Relaxed structures from a DFT study of interstitial F in Y2O3 (Ia-3)

They can include metastable forms and reference structures, such as a clean host or a free molecule. Learned potentials proposed many of the starting structures, and made any amorphous part.

A periodic cell (FO48Y32, charge -1), relaxed in r2SCAN:
81
Lattice="0 0 -10.6087 0 10.6087 0 10.6087 0 0" pbc="T T T"
Y 0.097 0.097 -10.517
Y 2.589 2.949 -10.545
O 3.955 1.4 -9.632
O 6.791 3.934 -9.574
O 1.489 6.688 -9.587
O 9.136 9.252 -9.567
F 1.45 1.449 -9.164
O 9.452 1.518 -9.218
O 0.983 3.954 -9.216
O 6.335 6.806 -9.239
O 4.258 9.132 -9.243
O 6.686 1.028 -9.123
O 3.906 4.255 -9.109
O 9.211 6.362 -9.131
O 1.396 9.451 -9.095
Y 5.319 2.645 -8.323
Y 10.6 7.951 -8.304
Y 8.292 0.002 -7.965
Y 2.95 0.069 -8.024
Y 2.29 5.319 -7.97
Y 7.615 5.304 -7.965
Y 0.068 2.591 -7.665
Y 5.283 7.972 -7.62
O 9.242 4.256 -6.82
O 3.924 6.357 -6.799
O 6.672 9.562 -6.803
O 1.4 0.983 -6.66
O 4.254 1.507 -6.707
O 6.357 3.817 -6.689
O 1.039 6.792 -6.681
O 9.551 9.105 -6.678
O 9.132 1.372 -6.357
O 1.506 3.907 -6.36
O 6.792 6.682 -6.355
O 3.795 9.242 -6.359
Y 5.292 0.001 -5.327
Y 2.645 2.292 -5.294
Y 7.972 2.994 -5.332
Y 0 5.288 -5.322
Y 5.298 5.299 -5.316
Y 2.65 7.616 -5.311
Y 7.949 8.296 -5.309
Y 10.601 10.602 -5.29
O 6.807 1.376 -4.279
O 3.816 3.926 -4.257
O 9.117 6.676 -4.276
O 1.484 9.211 -4.253
O 1.028 1.49 -3.927
O 9.561 3.811 -3.943
O 4.258 6.792 -3.932
O 6.339 9.118 -3.938
O 3.934 1.04 -3.822
O 6.682 4.259 -3.823
O 1.375 6.337 -3.809
O 9.22 9.543 -3.801
Y 5.304 2.65 -2.999
Y 0 7.96 -2.987
Y 7.628 0.001 -2.655
Y 8.295 5.306 -2.664
Y 2.31 10.6 -2.665
Y 2.992 5.282 -2.642
Y 0.001 2.649 -2.322
Y 5.305 7.95 -2.319
O 9.252 1.047 -1.477
O 1.37 4.257 -1.482
O 6.676 6.34 -1.498
O 3.936 9.551 -1.51
O 6.362 1.484 -1.403
O 4.255 3.795 -1.374
O 9.543 6.814 -1.394
O 1.046 9.136 -1.362
O 1.518 1.395 -1.162
O 9.104 3.936 -1.063
O 3.809 6.672 -1.054
O 6.814 9.221 -1.072
Y 7.951 2.311 -0.014
Y 5.286 5.292 -0.004
Y 10.601 5.325 -0.013
Y 7.958 7.627 -0.005
Y 2.649 8.293 -0.004
Y 5.325 10.601 -0.013

A periodic cell (FO48Y32, charge +1), relaxed in r2SCAN:
81
Lattice="0 0 -10.6087 0 10.6087 0 10.6087 0 0" pbc="T T T"
Y 10.585 0.045 -10.59
Y 5.31 0.052 -10.57
Y 7.934 2.369 -10.589
Y 2.665 3.067 -10.593
Y 0.009 5.399 -10.592
Y 5.312 5.363 -10.598
Y 7.963 7.67 -10.606
Y 2.647 8.34 -10.573
O 6.797 3.986 -9.554
O 1.492 6.743 -9.563
O 9.111 9.289 -9.572
O 3.787 1.423 -9.547
O 9.552 1.549 -9.226
O 1.037 3.863 -9.23
O 6.357 6.857 -9.228
O 4.249 9.169 -9.205
O 6.664 1.112 -9.114
O 3.933 4.306 -9.124
O 9.234 6.411 -9.111
O 1.362 9.625 -9.089
Y 5.304 2.715 -8.3
Y 10.605 8.006 -8.269
Y 8.256 0.05 -7.981
Y 2.301 5.332 -7.971
Y 7.622 5.36 -7.953
Y 2.977 0.033 -7.931
Y 10.597 2.718 -7.616
Y 5.313 8.005 -7.613
O 9.231 4.308 -6.783
O 3.948 6.362 -6.809
O 6.649 9.627 -6.783
O 1.361 1.109 -6.722
O 4.263 1.549 -6.674
O 6.351 3.858 -6.676
O 1.037 6.739 -6.744
O 9.467 9.193 -6.719
O 9.073 1.438 -6.374
O 1.501 3.953 -6.339
O 6.81 6.738 -6.345
O 3.81 9.259 -6.332
Y 10.469 0.07 -5.384
Y 2.735 2.392 -5.361
Y 2.723 7.557 -5.36
Y 5.292 0.029 -5.281
Y 7.94 3.05 -5.297
Y 0.01 5.355 -5.303
Y 5.341 5.35 -5.291
Y 7.934 8.35 -5.291
O 0.898 8.766 -5.163
O 3.827 3.985 -4.264
O 9.111 6.732 -4.252
O 6.779 1.428 -4.248
O 1.685 9.387 -4.094
F 1.021 1.586 -3.901
O 9.589 3.823 -3.907
O 4.307 6.824 -3.91
O 6.346 9.172 -3.906
O 3.87 1.132 -3.792
O 6.699 4.31 -3.8
O 1.406 6.384 -3.801
O 9.24 9.666 -3.783
Y 5.31 2.714 -2.98
Y 0.009 8.004 -3.014
Y 8.298 5.377 -2.65
Y 7.599 0.061 -2.628
Y 3.011 5.367 -2.637
Y 2.396 0.082 -2.479
Y 5.315 8 -2.29
Y 10.54 2.788 -2.202
O 9.222 1.123 -1.476
O 1.374 4.331 -1.472
O 6.691 6.4 -1.49
O 3.939 9.629 -1.45
O 6.333 1.547 -1.36
O 4.262 3.869 -1.372
O 9.579 6.869 -1.393
O 1.062 9.187 -1.353
O 1.483 1.463 -1.061
O 9.111 4.003 -1.019
O 3.82 6.748 -1.029
O 6.792 9.287 -1.023

A periodic cell (FO48Y32, atomic moments summing to 0.9 μB), relaxed in r2SCAN:
81
Lattice="0 0 -10.6087 0 10.6087 0 10.6087 0 0" pbc="T T T"
Y 5.332 0.047 -10.565
Y 10.59 0.043 -10.583
Y 7.945 2.376 -10.586
Y 2.662 3.07 -10.598
Y 0.018 5.41 -10.596
Y 5.322 5.372 -10.602
Y 2.646 8.34 -10.566
O 3.799 1.428 -9.563
O 6.809 4 -9.552
O 1.507 6.734 -9.568
O 9.108 9.301 -9.583
O 9.55 1.556 -9.214
O 1.041 3.853 -9.225
O 6.356 6.864 -9.227
O 4.257 9.176 -9.203
O 6.665 1.133 -9.112
O 3.952 4.306 -9.13
O 9.235 6.418 -9.11
O 1.363 9.621 -9.06
Y 5.309 2.725 -8.299
Y 10.603 8.003 -8.236
Y 8.25 0.071 -7.963
Y 2.315 5.311 -7.961
Y 2.992 0.048 -7.941
Y 7.624 5.374 -7.944
Y 10.608 2.692 -7.589
Y 5.297 8.011 -7.601
O 9.225 4.293 -6.785
O 3.926 6.391 -6.795
O 1.013 6.628 -6.816
O 9.363 9.193 -6.784
O 6.612 9.651 -6.777
O 1.394 1.091 -6.724
O 4.269 1.563 -6.674
O 6.349 3.872 -6.677
O 9.117 1.414 -6.338
O 1.503 3.923 -6.323
O 6.799 6.751 -6.341
O 3.794 9.282 -6.344
O 0.598 8.492 -5.404
Y 10.585 10.548 -5.376
Y 5.274 0.035 -5.271
Y 2.73 2.381 -5.342
Y 7.955 3.041 -5.298
Y 0.005 5.359 -5.305
Y 5.317 5.378 -5.293
Y 2.625 7.652 -5.33
Y 7.937 8.361 -5.29
O 6.775 1.434 -4.254
O 3.83 3.992 -4.266
O 9.095 6.727 -4.254
O 1.77 9.418 -3.988
F 1.018 1.591 -3.906
O 9.591 3.819 -3.906
O 4.285 6.849 -3.907
O 6.339 9.185 -3.903
O 3.896 1.168 -3.775
O 6.706 4.325 -3.807
O 1.4 6.349 -3.801
O 9.232 9.674 -3.788
Y 0.075 8.055 -3.063
Y 5.327 2.735 -2.981
Y 8.318 5.39 -2.653
Y 7.609 0.071 -2.637
Y 3.014 5.375 -2.646
Y 2.43 0.09 -2.467
Y 5.31 8.006 -2.29
Y 10.55 2.777 -2.205
O 9.22 1.129 -1.469
O 1.381 4.33 -1.475
O 6.697 6.406 -1.495
O 6.34 1.557 -1.358
O 4.269 3.878 -1.373
O 9.594 6.874 -1.398
O 3.97 9.618 -1.421
O 1.061 9.19 -1.307
O 1.456 1.486 -1.032
O 9.122 4 -1.016
O 3.824 6.746 -1.024
O 6.809 9.293 -1.031
Y 7.984 7.677 -0.005

A periodic cell (FO48Y32, charge +1), relaxed in r2SCAN:
81
Lattice="0 0 -10.6087 0 10.6087 0 10.6087 0 0" pbc="T T T"
Y 7.956 2.31 -10.576
Y 2.639 2.991 -10.585
Y 5.279 5.324 -10.568
Y 10.584 5.28 -10.578
Y 7.937 7.609 -10.586
Y 10.586 10.598 -10.574
Y 5.358 0.023 -10.471
Y 2.588 8.232 -10.483
O 9.088 9.219 -9.554
O 3.81 1.37 -9.537
O 6.769 3.921 -9.547
O 1.459 6.648 -9.519
O 9.556 1.482 -9.206
O 1.03 3.794 -9.205
O 6.337 6.796 -9.213
O 4.242 9.101 -9.202
O 6.674 1.046 -9.05
O 3.906 4.267 -9.086
O 9.203 6.337 -9.097
O 1.348 9.538 -9.065
Y 5.279 2.675 -8.261
Y 10.572 7.934 -8.259
Y 2.288 5.293 -7.919
Y 7.597 5.291 -7.936
Y 2.973 10.601 -7.921
Y 8.314 10.595 -7.931
Y 10.581 2.648 -7.596
Y 5.293 7.93 -7.588
O 1.357 1.053 -6.777
O 9.22 4.26 -6.772
O 3.907 6.334 -6.771
O 6.701 9.526 -6.806
O 6.334 3.796 -6.651
O 1.031 6.793 -6.651
O 9.569 9.118 -6.668
O 4.232 1.493 -6.632
O 3.818 9.226 -6.353
O 9.088 1.373 -6.324
O 1.476 3.923 -6.324
O 6.787 6.654 -6.331
Y 5.384 10.582 -5.367
Y 2.6 2.342 -5.323
Y 7.954 2.998 -5.28
Y 5.288 5.296 -5.29
Y 10.603 5.302 -5.273
Y 2.648 7.627 -5.283
Y 7.981 8.251 -5.298
Y 10.575 10.603 -5.287
O 6.769 1.389 -4.216
O 3.814 3.892 -4.209
O 9.132 6.668 -4.232
O 1.444 9.219 -4.246
O 1.029 1.472 -3.899
O 9.565 3.802 -3.896
O 4.251 6.788 -3.907
O 6.444 9.015 -3.934
O 6.699 4.298 -3.791
O 1.376 6.346 -3.788
O 9.233 9.566 -3.778
O 3.85 1.253 -3.634
O 4.269 10.452 -3.466
Y 10.592 7.941 -2.97
Y 5.392 2.754 -2.901
Y 2.981 5.309 -2.626
Y 8.315 5.311 -2.629
Y 2.174 10.583 -2.64
Y 7.578 10.585 -2.637
Y 10.586 2.643 -2.274
Y 5.34 7.918 -2.33
O 9.209 1.02 -1.464
O 1.366 4.253 -1.466
O 6.66 6.351 -1.498
O 6.333 1.487 -1.31
O 4.258 3.847 -1.332
O 9.554 6.794 -1.343
O 1.068 9.091 -1.338
F 3.83 9.548 -1.26
O 1.469 1.364 -1.003
O 9.099 3.915 -1.018
O 3.805 6.738 -1.035
O 6.705 9.222 -1.021

A periodic cell (FO48Y32, charge +1), relaxed in r2SCAN:
81
Lattice="0 0 -10.6087 0 10.6087 0 10.6087 0 0" pbc="T T T"
Y 5.338 0.048 -10.575
Y 10.571 0.054 -10.575
Y 7.958 2.365 -10.601
Y 2.669 3.064 -10.58
Y 2.666 8.359 -10.601
O 6.79 3.969 -9.569
O 1.502 6.741 -9.575
O 3.825 1.432 -9.54
O 9.095 9.279 -9.549
O 6.37 6.834 -9.252
O 9.553 1.544 -9.214
O 1.046 3.878 -9.227
O 4.28 9.149 -9.246
O 6.698 1.105 -9.085
O 3.938 4.312 -9.113
O 9.243 6.398 -9.124
O 1.373 9.611 -9.121
Y 5.309 2.695 -8.283
Y 0.004 8.003 -8.295
Y 2.993 0.034 -7.97
Y 8.297 0.046 -7.95
Y 7.638 5.341 -7.972
Y 2.311 5.356 -7.985
Y 0.001 2.716 -7.636
Y 5.333 7.977 -7.649
O 1.369 1.108 -6.8
O 9.247 4.302 -6.797
O 3.977 6.337 -6.827
O 6.68 9.61 -6.777
O 6.39 3.826 -6.689
O 1.051 6.826 -6.703
O 9.586 9.185 -6.665
O 4.251 1.511 -6.616
O 3.833 9.218 -6.465
O 1.51 3.979 -6.352
O 6.84 6.721 -6.363
O 9.126 1.428 -6.337
Y 2.756 7.541 -5.363
Y 10.572 0.118 -5.327
Y 2.623 2.403 -5.35
Y 7.969 3.028 -5.305
Y 5.357 5.314 -5.327
Y 0.004 5.357 -5.313
Y 7.983 8.333 -5.301
Y 5.287 10.545 -5.339
O 6.744 1.404 -4.272
O 3.86 3.907 -4.258
O 1.514 9.301 -4.347
O 9.141 6.729 -4.25
O 1.124 1.54 -3.894
O 9.587 3.849 -3.928
O 4.355 6.723 -3.938
O 2.933 9.175 -3.897
O 6.36 9.15 -3.933
O 6.731 4.299 -3.806
O 1.409 6.401 -3.825
O 9.291 9.607 -3.805
F 3.953 1.152 -3.723
Y 5.407 2.779 -2.961
Y 0.003 7.959 -2.974
Y 7.619 0.044 -2.653
Y 3.023 5.34 -2.659
Y 8.314 5.36 -2.643
Y 2.269 0.096 -2.477
Y 0.002 2.72 -2.289
Y 5.255 8.021 -2.327
O 9.233 1.096 -1.497
O 1.396 4.314 -1.492
O 6.678 6.407 -1.514
O 6.367 1.547 -1.379
O 4.283 3.858 -1.378
O 9.581 6.854 -1.384
O 1.039 9.202 -1.396
O 3.942 9.712 -1.411
O 3.806 6.746 -1.056
O 6.799 9.277 -1.061
O 9.123 3.983 -1.038
O 1.454 1.468 -0.941
Y 0.015 5.364 0
Y 5.314 5.364 -0.002
Y 7.953 7.663 -0.013

A periodic cell (FO48Y32, atomic moments summing to 0.9 μB), relaxed in r2SCAN:
81
Lattice="0 0 -10.6087 0 10.6087 0 10.6087 0 0" pbc="T T T"
Y 5.328 0.055 -10.581
Y 7.968 2.362 -10.602
Y 2.653 3.032 -10.594
Y 5.299 5.377 -10.606
Y 2.656 8.35 -10.593
O 6.79 3.97 -9.567
O 1.498 6.736 -9.566
O 9.103 9.276 -9.579
O 3.823 1.434 -9.532
O 9.566 1.533 -9.234
O 1.043 3.869 -9.227
O 6.353 6.847 -9.237
O 4.268 9.162 -9.234
O 6.686 1.101 -9.097
O 3.93 4.313 -9.091
O 9.234 6.39 -9.121
O 1.373 9.614 -9.124
Y 5.303 2.695 -8.274
Y 0.002 8.002 -8.299
Y 8.285 0.036 -7.964
Y 2.982 0.056 -7.963
Y 7.623 5.345 -7.968
Y 2.313 5.385 -7.948
Y 10.592 2.71 -7.635
Y 5.304 7.982 -7.631
O 1.359 1.117 -6.822
O 9.233 4.308 -6.794
O 3.938 6.392 -6.778
O 6.654 9.595 -6.776
O 6.373 3.83 -6.686
O 1.043 6.852 -6.675
O 9.551 9.174 -6.708
O 4.241 1.515 -6.6
O 9.086 1.428 -6.367
O 1.497 3.985 -6.358
O 6.807 6.713 -6.366
O 3.782 9.252 -6.437
Y 2.611 2.413 -5.354
Y 10.576 0.055 -5.328
Y 7.962 3.024 -5.307
Y 5.314 5.323 -5.329
Y 0.013 5.365 -5.308
Y 7.984 8.326 -5.322
Y 5.28 10.526 -5.25
Y 2.715 7.686 -5.208
O 3.839 3.924 -4.257
O 9.127 6.712 -4.267
O 1.32 9.232 -4.339
O 6.724 1.415 -4.233
O 1.104 1.514 -3.943
O 9.591 3.831 -3.932
O 4.32 6.685 -3.909
O 6.49 9.121 -3.916
O 3.831 9.38 -3.878
O 6.724 4.313 -3.817
O 1.394 6.385 -3.788
O 9.232 9.631 -3.818
F 3.899 1.3 -3.67
Y 10.576 7.988 -3.015
Y 5.403 2.805 -2.945
Y 2.259 10.522 -2.703
Y 7.628 0.039 -2.649
Y 3.01 5.325 -2.648
Y 8.319 5.353 -2.643
Y 5.247 8.041 -2.391
Y 0.031 2.677 -2.307
O 9.243 1.092 -1.496
O 1.388 4.287 -1.484
O 6.677 6.379 -1.506
O 6.361 1.558 -1.363
O 4.275 3.867 -1.355
O 9.559 6.839 -1.378
O 1.05 9.137 -1.403
O 3.919 9.683 -1.414
O 3.797 6.751 -1.056
O 1.504 1.41 -1.032
O 9.132 3.966 -1.041
O 6.779 9.287 -1.05
Y 0.005 0.046 -0.006
Y 0.009 5.355 -0.004
Y 7.938 7.661 -0.025

A periodic cell (FO96Y64, charge -1), relaxed in r2SCAN:
161
Lattice="-10.6087 -10.6087 0 -10.6087 0 -10.6087 0 -10.6087 -10.6087" pbc="T T T"
Y -21.124 -21.124 -21.124
O -12.079 -11.968 -20.17
F -19.774 -19.774 -19.774
O -14.871 -14.415 -19.839
O -17.305 -16.96 -19.711
Y -13.608 -15.913 -18.569
Y -12.932 -10.606 -18.568
Y -10.543 -8.015 -18.269
Y -15.918 -13.261 -18.219
O -17.291 -14.861 -17.4
O -14.545 -11.657 -17.404
O -16.96 -19.711 -17.305
O -14.861 -17.4 -17.291
O -11.663 -12.11 -17.282
O -9.209 -9.623 -17.252
O -19.711 -17.305 -16.96
O -14.422 -14.536 -16.957
O -12.087 -9.238 -16.955
Y -13.261 -18.219 -15.917
Y -15.918 -15.918 -15.918
Y -18.569 -13.608 -15.913
Y -13.265 -12.92 -15.913
Y -10.618 -10.615 -15.885
Y -7.963 -8.316 -15.894
Y -10.609 -5.319 -15.924
O -14.415 -19.839 -14.871
O -17.401 -17.291 -14.861
O -12.101 -14.54 -14.878
O -14.416 -9.23 -14.88
O -9.114 -11.998 -14.848
O -11.657 -17.404 -14.545
O -16.957 -14.422 -14.536
O -14.878 -12.101 -14.54
O -9.57 -9.12 -14.49
O -11.649 -6.799 -14.533
O -14.536 -16.957 -14.422
O -19.84 -14.871 -14.414
O -9.231 -14.88 -14.416
O -11.998 -11.674 -14.4
O -6.679 -9.573 -14.415
Y -15.913 -18.569 -13.608
Y -10.608 -13.267 -13.604
Y -18.219 -15.917 -13.261
Y -12.921 -15.912 -13.264
Y -13.604 -10.608 -13.267
Y -8.304 -10.611 -13.253
Y -2.981 -10.605 -13.251
Y -12.916 -5.301 -13.263
Y -10.606 -18.568 -12.932
Y -15.913 -13.264 -12.92
Y -5.302 -13.263 -12.916
Y -10.608 -7.956 -12.907
O -11.968 -20.17 -12.079
O -9.238 -16.955 -12.087
O -14.541 -14.878 -12.101
O -17.282 -11.662 -12.11
O -6.681 -11.655 -12.104
O -11.982 -9.567 -12.103
O -9.229 -6.348 -12.1
O -11.674 -14.4 -11.998
O -20.17 -12.079 -11.968
O -9.568 -12.103 -11.982
O -14.848 -9.114 -11.998
O -4.269 -9.124 -11.995
O -6.345 -6.805 -11.983
O -11.651 -3.811 -11.985
O -12.111 -17.282 -11.663
O -17.405 -14.545 -11.656
O -14.4 -11.998 -11.673
O -3.811 -11.985 -11.651
O -12.104 -6.681 -11.655
O -6.8 -14.533 -11.649
O -9.113 -9.232 -11.637
Y -10.615 -15.885 -10.618
Y -5.319 -15.924 -10.609
Y -13.267 -13.604 -10.608
Y -18.568 -12.932 -10.606
Y -7.956 -12.907 -10.607
Y -15.885 -10.618 -10.614
Y -10.608 -10.608 -10.608
Y -5.309 -10.607 -10.611
Y -13.253 -8.303 -10.611
Y -2.667 -8.293 -10.615
Y -7.958 -7.612 -10.607
Y -10.611 -5.309 -10.607
Y -5.307 -5.304 -10.604
Y -13.251 -2.981 -10.605
Y -8.015 -18.269 -10.543
O -9.12 -14.49 -9.57
O -12.103 -11.982 -9.568
O -17.252 -9.209 -9.623
O -6.807 -9.229 -9.569
O -14.415 -6.679 -9.573
O -3.821 -6.677 -9.562
O -9.112 -3.966 -9.576
O -9.623 -17.252 -9.209
O -14.88 -14.416 -9.231
O -16.955 -12.087 -9.238
O -6.348 -12.1 -9.229
O -11.637 -9.113 -9.232
O -1.173 -9.089 -9.21
O -9.569 -6.807 -9.229
O -11.998 -14.848 -9.114
O -9.232 -11.637 -9.113
O -14.49 -9.57 -9.12
O -3.966 -9.576 -9.112
O -6.687 -6.349 -9.113
O -11.995 -4.269 -9.124
O -9.211 -1.173 -9.089
Y -10.611 -13.253 -8.303
Y -15.894 -7.963 -8.316
Y -5.308 -7.956 -8.302
Y -10.615 -2.667 -8.293
Y -8.316 -15.894 -7.963
Y -12.907 -10.607 -7.956
Y -7.612 -10.606 -7.958
Y -18.269 -10.543 -8.015
Y -8.302 -5.308 -7.956
Y -2.988 -5.307 -7.953
Y -10.606 -7.958 -7.611
Y -5.32 -2.636 -7.616
O -14.533 -11.649 -6.799
O -9.23 -9.569 -6.807
O -1.367 -6.358 -6.807
O -11.984 -6.344 -6.805
O -6.684 -4.261 -6.799
O -9.573 -14.415 -6.679
O -11.655 -12.104 -6.681
O -6.349 -9.114 -6.687
O -4.261 -6.799 -6.684
O -9.562 -3.821 -6.676
O -6.807 -1.367 -6.358
O -6.805 -11.983 -6.345
O -12.1 -9.229 -6.348
O -9.114 -6.687 -6.349
O -3.812 -3.924 -6.346
Y -13.263 -12.916 -5.302
Y -15.924 -10.609 -5.319
Y -10.607 -10.611 -5.309
Y -5.304 -10.605 -5.307
Y -7.956 -8.302 -5.308
Y -2.636 -7.616 -5.319
Y -10.605 -5.307 -5.304
Y -5.304 -5.304 -5.304
Y -7.953 -2.988 -5.307
O -9.124 -11.995 -4.269
O -6.799 -6.684 -4.26
O -1.49 -3.925 -4.261
O -9.576 -9.112 -3.966
O -6.346 -3.812 -3.924
O -4.261 -1.49 -3.925
O -11.985 -11.651 -3.811
O -6.677 -9.562 -3.821
O -3.924 -6.347 -3.812
Y -10.605 -13.251 -2.981
Y -5.307 -7.954 -2.988
Y -8.294 -10.615 -2.667
Y -7.616 -5.319 -2.636
O -3.925 -4.261 -1.49
O -6.358 -6.807 -1.367
O -9.089 -9.21 -1.173

A periodic cell (FO96Y64, charge +1), relaxed in r2SCAN:
161
Lattice="-10.6087 -10.6087 0 -10.6087 0 -10.6087 0 -10.6087 -10.6087" pbc="T T T"
Y -10.649 -10.605 -21.166
O -12.122 -11.998 -20.155
O -14.85 -14.438 -19.862
O -17.285 -16.96 -19.724
Y -13.588 -15.931 -18.579
Y -12.938 -10.619 -18.549
Y -15.904 -13.297 -18.269
Y -10.614 -7.972 -18.21
O -17.254 -14.935 -17.439
O -14.566 -11.663 -17.388
O -9.239 -9.585 -17.406
O -16.946 -19.74 -17.29
O -14.83 -17.442 -17.305
O -11.675 -12.121 -17.283
O -19.724 -17.312 -16.952
O -14.404 -14.554 -16.98
O -12.115 -9.252 -16.941
Y -18.468 -13.735 -15.974
Y -13.25 -18.23 -15.909
Y -15.874 -15.97 -15.925
Y -10.618 -15.905 -15.914
Y -13.27 -12.943 -15.905
Y -15.953 -10.728 -15.948
Y -10.614 -10.628 -15.908
Y -7.951 -8.326 -15.913
Y -10.604 -5.328 -15.921
O -14.393 -19.863 -14.871
O -17.393 -17.334 -14.88
O -12.11 -14.552 -14.869
O -9.125 -12.003 -14.873
O -14.514 -9.248 -14.879
O -11.632 -17.419 -14.535
O -16.868 -14.541 -14.543
O -18.288 -12.092 -14.507
O -14.901 -12.114 -14.537
O -9.564 -9.134 -14.537
O -11.657 -6.818 -14.539
O -14.515 -16.995 -14.421
O -19.813 -14.87 -14.433
O -9.231 -14.884 -14.421
O -12.006 -11.667 -14.418
O -6.671 -9.592 -14.422
Y -15.904 -18.592 -13.607
Y -10.616 -13.272 -13.605
Y -18.196 -15.941 -13.274
Y -12.933 -15.918 -13.255
Y -13.624 -10.618 -13.267
Y -8.299 -10.625 -13.268
Y -2.976 -10.625 -13.257
Y -12.894 -5.312 -13.259
Y -10.62 -18.548 -12.892
Y -15.974 -13.254 -12.926
Y -5.293 -13.273 -12.925
Y -10.601 -7.973 -12.923
O -11.983 -20.18 -12.094
O -9.229 -16.956 -12.091
O -14.559 -14.864 -12.114
O -6.677 -11.667 -12.121
O -11.994 -9.574 -12.116
O -9.221 -6.361 -12.112
O -11.665 -14.428 -11.988
O -20.183 -12.073 -11.994
O -9.568 -12.116 -11.998
O -17.288 -11.562 -12.005
O -14.864 -9.107 -11.983
O -4.252 -9.138 -11.992
O -6.335 -6.811 -11.988
O -11.633 -3.816 -11.99
O -17.426 -14.524 -11.657
O -6.79 -14.548 -11.659
O -14.433 -11.992 -11.665
O -3.801 -12.001 -11.656
O -9.111 -9.245 -11.653
O -12.091 -6.688 -11.653
O -12.113 -17.298 -11.648
Y -7.954 -18.206 -10.575
Y -10.62 -15.912 -10.605
Y -13.277 -13.61 -10.617
Y -18.558 -12.911 -10.578
Y -7.956 -12.933 -10.627
Y -15.885 -10.613 -10.566
Y -10.613 -10.627 -10.628
Y -5.307 -10.624 -10.62
Y -13.246 -8.304 -10.609
Y -2.671 -8.307 -10.603
Y -7.948 -7.627 -10.616
Y -15.906 -5.309 -10.607
Y -10.59 -5.316 -10.614
Y -5.308 -5.308 -10.61
Y -13.257 -3.009 -10.613
O -9.117 -14.546 -9.575
O -12.11 -11.996 -9.567
O -17.399 -9.232 -9.554
O -6.797 -9.241 -9.553
O -14.416 -6.691 -9.577
O -3.828 -6.698 -9.559
O -9.114 -3.924 -9.565
O -6.341 -12.123 -9.272
O -9.581 -17.412 -9.219
O -14.874 -14.431 -9.227
O -16.952 -12.113 -9.204
O -11.639 -9.124 -9.24
O -1.075 -9.123 -9.207
O -9.553 -6.795 -9.24
O -11.995 -14.876 -9.113
O -9.237 -11.664 -9.131
O -14.512 -9.556 -9.098
O -3.942 -9.58 -9.105
O -6.683 -6.36 -9.111
O -11.974 -4.275 -9.127
O -9.239 -1.052 -9.106
Y -10.604 -13.273 -8.304
Y -15.905 -7.963 -8.298
Y -5.314 -7.973 -8.285
Y -10.618 -2.663 -8.29
Y -8.313 -15.94 -7.971
Y -12.908 -10.619 -7.97
Y -7.628 -10.635 -7.984
Y -8.292 -5.293 -7.971
Y -2.998 -5.318 -7.96
Y -18.218 -10.615 -7.945
Y -10.612 -7.942 -7.65
Y -5.292 -2.659 -7.601
O -14.511 -11.665 -6.799
O -9.239 -9.544 -6.802
O -11.971 -6.354 -6.805
O -1.388 -6.368 -6.791
O -6.676 -4.272 -6.794
O -9.568 -14.455 -6.701
O -11.616 -12.081 -6.675
O -4.269 -6.812 -6.674
O -9.561 -3.814 -6.682
O -6.376 -9.148 -6.617
O -6.799 -12.054 -6.476
O -12.09 -9.224 -6.357
O -9.11 -6.674 -6.36
O -3.794 -3.938 -6.339
O -6.785 -1.389 -6.336
Y -7.998 -8.239 -5.351
Y -13.234 -12.925 -5.31
Y -15.897 -10.622 -5.304
Y -10.649 -10.534 -5.336
Y -2.66 -7.64 -5.311
Y -5.3 -5.301 -5.314
Y -7.955 -3.002 -5.301
O -9.101 -11.973 -4.35
O -1.469 -3.932 -4.253
O -6.77 -6.725 -4.243
O -9.484 -9.119 -3.892
O -6.345 -3.829 -3.928
O -4.222 -1.515 -3.93
O -11.915 -11.66 -3.81
O -3.904 -6.337 -3.807
F -6.67 -9.492 -3.715
Y -10.606 -13.317 -2.975
Y -5.214 -7.867 -2.957
Y -7.617 -5.308 -2.647
Y -8.35 -10.571 -2.467
O -3.914 -4.278 -1.502
O -6.345 -6.801 -1.373
O -9.165 -9.194 -0.943
